Relaxed structures: Hf3PtS4Te4

Biaxial strain was applied to Hf3PtS4Te4 in the (100) plane. Positive strain is tensile. Indices refer to the conventional cell of the ordered crystal (P2/m). The atoms and the rest of the lattice relaxed, so that the only stress is the imposed one.

Hf3PtS4Te4 (P2/m), relaxed in r2SCAN+D3(BJ) (VASP):
{"group": "P2/m", "cell": {"a": 6.634, "b": 3.748, "c": 12.764, "beta": 92.3}, "sites": [["Hf", "1f", 0, 0.5, 0.5], ["Hf", "2m", 0.0053, 0, 0.22], ["Pt", "1b", 0, 0.5, 0], ["S", "2m", 0.2098, 0, 0.9415], ["S", "2n", 0.2203, 0.5, 0.1567], ["Te", "2m", 0.2674, 0, 0.4117], ["Te", "2n", 0.2657, 0.5, 0.6856]]}

Hf3PtS4Te4 (P2/m), relaxed in rev-vdW-DF2 (VASP):
{"group": "P2/m", "cell": {"a": 6.502, "b": 3.75, "c": 12.667, "beta": 91.64}, "sites": [["Hf", "1f", 0, 0.5, 0.5], ["Hf", "2m", 0.0112, 0, 0.215], ["Pt", "1b", 0, 0.5, 0], ["S", "2m", 0.2209, 0, 0.9405], ["S", "2n", 0.2369, 0.5, 0.155], ["Te", "2m", 0.2758, 0, 0.4105], ["Te", "2n", 0.2677, 0.5, 0.6866]]}

Hf3PtS4Te4 (P2/m), +1% biaxial strain in the (100) plane, relaxed in r2SCAN+D3(BJ) (VASP):
{"group": "P2/m", "cell": {"a": 6.603, "b": 3.785, "c": 12.891, "beta": 92.26}, "sites": [["Hf", "1f", 0, 0.5, 0.5], ["Hf", "2m", 0.0053, 0, 0.2207], ["Pt", "1b", 0, 0.5, 0], ["S", "2m", 0.2073, 0, 0.9411], ["S", "2n", 0.218, 0.5, 0.1563], ["Te", "2m", 0.2663, 0, 0.4116], ["Te", "2n", 0.2651, 0.5, 0.6852]]}

Hf3PtS4Te4 (P2/m), +1% biaxial strain in the (100) plane, relaxed in rev-vdW-DF2 (VASP):
{"group": "P2/m", "cell": {"a": 6.449, "b": 3.787, "c": 12.792, "beta": 91.66}, "sites": [["Hf", "1f", 0, 0.5, 0.5], ["Hf", "2m", 0.0096, 0, 0.2144], ["Pt", "1b", 0, 0.5, 0], ["S", "2m", 0.221, 0, 0.9409], ["S", "2n", 0.2348, 0.5, 0.1548], ["Te", "2m", 0.2745, 0, 0.4101], ["Te", "2n", 0.2676, 0.5, 0.6861]]}

Hf3PtS4Te4 (P2/m), +2% biaxial strain in the (100) plane, relaxed in r2SCAN+D3(BJ) (VASP):
{"group": "P2/m", "cell": {"a": 6.557, "b": 3.822, "c": 13.019, "beta": 92.19}, "sites": [["Hf", "1f", 0, 0.5, 0.5], ["Hf", "2m", 0.0053, 0, 0.2214], ["Pt", "1b", 0, 0.5, 0], ["S", "2m", 0.2052, 0, 0.9407], ["S", "2n", 0.216, 0.5, 0.1559], ["Te", "2m", 0.2655, 0, 0.4115], ["Te", "2n", 0.2649, 0.5, 0.6848]]}

Hf3PtS4Te4 (P2/m), +2% biaxial strain in the (100) plane, relaxed in rev-vdW-DF2 (VASP):
{"group": "P2/m", "cell": {"a": 6.407, "b": 3.825, "c": 12.919, "beta": 91.7}, "sites": [["Hf", "1f", 0, 0.5, 0.5], ["Hf", "2m", 0.0085, 0, 0.2144], ["Pt", "1b", 0, 0.5, 0], ["S", "2m", 0.22, 0, 0.9411], ["S", "2n", 0.2324, 0.5, 0.1547], ["Te", "2m", 0.2731, 0, 0.4099], ["Te", "2n", 0.2674, 0.5, 0.6858]]}

Hf3PtS4Te4 (P2/m), +3% biaxial strain in the (100) plane, relaxed in r2SCAN+D3(BJ) (VASP):
{"group": "P2/m", "cell": {"a": 6.473, "b": 3.86, "c": 13.147, "beta": 91.95}, "sites": [["Hf", "1f", 0, 0.5, 0.5], ["Hf", "2m", 0.005, 0, 0.2211], ["Pt", "1b", 0, 0.5, 0], ["S", "2m", 0.2055, 0, 0.9402], ["S", "2n", 0.2156, 0.5, 0.155], ["Te", "2m", 0.2653, 0, 0.4107], ["Te", "2n", 0.2652, 0.5, 0.684]]}

Hf3PtS4Te4 (P2/m), +3% biaxial strain in the (100) plane, relaxed in rev-vdW-DF2 (VASP):
{"group": "P2/m", "cell": {"a": 6.37, "b": 3.862, "c": 13.046, "beta": 91.75}, "sites": [["Hf", "1f", 0, 0.5, 0.5], ["Hf", "2m", 0.0079, 0, 0.2148], ["Pt", "1b", 0, 0.5, 0], ["S", "2m", 0.2182, 0, 0.9411], ["S", "2n", 0.23, 0.5, 0.1546], ["Te", "2m", 0.2718, 0, 0.4099], ["Te", "2n", 0.2669, 0.5, 0.6855]]}

Hf3PtS4Te4 (P2/m), +3% biaxial strain in the (100) plane, other dimensions held, relaxed in r2SCAN+D3(BJ) (VASP):
{"group": "P2/m", "cell": {"a": 6.635, "b": 3.86, "c": 13.148, "beta": 92.35}, "sites": [["Hf", "1f", 0, 0.5, 0.5], ["Hf", "2m", 0.0027, 0, 0.2233], ["Pt", "1b", 0, 0.5, 0], ["S", "2m", 0.1992, 0, 0.9409], ["S", "2n", 0.207, 0.5, 0.1567], ["Te", "2m", 0.2608, 0, 0.4118], ["Te", "2n", 0.263, 0.5, 0.684]]}

Hf3PtS4Te4 (P2/m), +3% biaxial strain in the (100) plane, other dimensions held, relaxed in rev-vdW-DF2 (VASP):
{"group": "P2/m", "cell": {"a": 6.503, "b": 3.862, "c": 13.047, "beta": 91.69}, "sites": [["Hf", "1f", 0, 0.5, 0.5], ["Hf", "2m", 0.0042, 0, 0.2164], ["Pt", "1b", 0, 0.5, 0], ["S", "2m", 0.2136, 0, 0.9412], ["S", "2n", 0.2213, 0.5, 0.1555], ["Te", "2m", 0.2677, 0, 0.4099], ["Te", "2n", 0.2657, 0.5, 0.6841]]}
